Relaxed structures: CaSO4

In CaSO4, every Ca atom was replaced by Mg, Sr or Ba. Each began in the structure of CaSO4, and the atoms and the lattice relaxed within its symmetry.

CaSO4 (I41/amd), relaxed in SG4 (VASP):
{"group": "I4_1/amd", "origin": 2, "cell": {"a": 7.022, "c": 6.043}, "sites": [["Ca", "4b", 0, 0.25, 0.375], ["O", "16h", 0, 0.0816, 0.7269], ["S", "4a", 0, 0.25, 0.875]]}

MgSO4 (I41/amd), relaxed in SG4 (VASP):
{"group": "I4_1/amd", "origin": 2, "cell": {"a": 6.568, "c": 5.677}, "sites": [["Mg", "4b", 0, 0.25, 0.375], ["O", "16h", 0, 0.0725, 0.7139], ["S", "4a", 0, 0.25, 0.875]]}

SrSO4 (I41/amd), relaxed in SG4 (VASP):
{"group": "I4_1/amd", "origin": 2, "cell": {"a": 7.29, "c": 6.348}, "sites": [["O", "16h", 0, 0.0867, 0.7353], ["S", "4a", 0, 0.25, 0.875], ["Sr", "4b", 0, 0.25, 0.375]]}

BaSO4 (I41/amd), relaxed in SG4 (VASP):
{"group": "I4_1/amd", "origin": 2, "cell": {"a": 7.582, "c": 6.684}, "sites": [["Ba", "4b", 0, 0.25, 0.375], ["O", "16h", 0, 0.0921, 0.7432], ["S", "4a", 0, 0.25, 0.875]]}

SrSO4 (I41/amd), held on the lattice of CaSO4, relaxed in SG4 (VASP):
{"group": "I4_1/amd", "origin": 2, "cell": {"a": 7.022, "c": 6.043}, "sites": [["O", "16h", 0, 0.0805, 0.7323], ["S", "4a", 0, 0.25, 0.875], ["Sr", "4b", 0, 0.25, 0.375]]}
